Relaxed structures: In2Ga3AlAs6

In In2Ga3AlAs6, a fraction x of the As atoms was replaced by P. Every composition used one cell of 12 atoms with 6 of these sites, and the atoms and the lattice relaxed.

In2Ga3AlAs6 (C2), relaxed in PBE (VASP):
{"group": "C2", "cell": {"a": 5.904, "b": 17.61, "c": 5.889, "beta": 90.01}, "sites": [["Al", "2b", 0, 0.6681, 0.5], ["As", "4c", 0.2294, 0.9167, 0.25], ["As", "4c", 0.2383, 0.7456, 0.7651], ["As", "4c", 0.2399, 0.0878, 0.7332], ["Ga", "2a", 0, 0.1652, 0], ["Ga", "2a", 0, 0.8323, 0], ["Ga", "2b", 0, 0.001, 0.5], ["In", "2a", 0, 0.503, 0], ["In", "2b", 0, 0.3304, 0.5]]}
